Computed properties of Zr4AsP7 (Pm)

Zr4AsP7 was built from ZrAs2 (Pnma) by replacing 87.5% of the As by P in an ordered pattern.

VASP relaxed the cell in PBEsol, with PBE PAW potentials (P, As, Zr_sv), a 450 eV cutoff, Gaussian smearing of 0.1 eV. A copy was also relaxed with the machine-learned potential PET-OMat-S.

Computing times, on virtual CPUs of a shared server
Method | k-points | One run
PBEsol (VASP) | 5×9×4 | 3.2 min on 2 CPUs
PET-OMat-S | n/a | under 1 s on 1 CPU
One run is the wall time to compute the 12-atom cell from scratch, at fixed geometry with those k-points, plus any analysis of its bands, orbitals and charges, which differs between methods.

The density of states is a broadened average over interpolated bands, and can be 20% or more from the value at the Fermi level itself. The formation energy's elemental references include orthorhombic P. The k-mesh alone can make changes of about 3% in the density of states, so its trend here is hardly resolved.

The crystal is monoclinic (Pm). Its primitive cell in POSCAR format:
Zr4AsP7
1.0
6.4727 0 0.0166
0 3.5041 0
0.022 0 8.783
P As Zr
7 1 4
Direct
0.6091 0.75 0.9601
0.3868 0.25 0.0395
0.1237 0.75 0.5433
0.5924 0.75 0.3529
0.4053 0.25 0.6451
0.0953 0.75 0.1433
0.9037 0.25 0.857
0.8846 0.25 0.459
0.7209 0.75 0.6675
0.2802 0.25 0.3358
0.2219 0.75 0.8381
0.776 0.25 0.1585

At 0 K, PET-OMat-S finds no imaginary vibration in a supercell of 48 atoms. Its PBEsol energy of mixing from ZrAs2 and ZrP2 in the Pnma structure is +16 meV/atom.

Property | Method and value
Formation energy (eV/atom) | PBEsol gives −1.057, PET-OMat-S gives −0.949
Volume per atom (Å³) | PBEsol gives 16.60, PET-OMat-S gives 17.17
Bulk modulus (GPa) | PET-OMat-S gives 119
Density of states within 0.4 eV of E_F (states/eV per atom) | PBEsol gives 0.18

It has no band gap in PBEsol, and the states at the Fermi level are mainly Zr d and P p.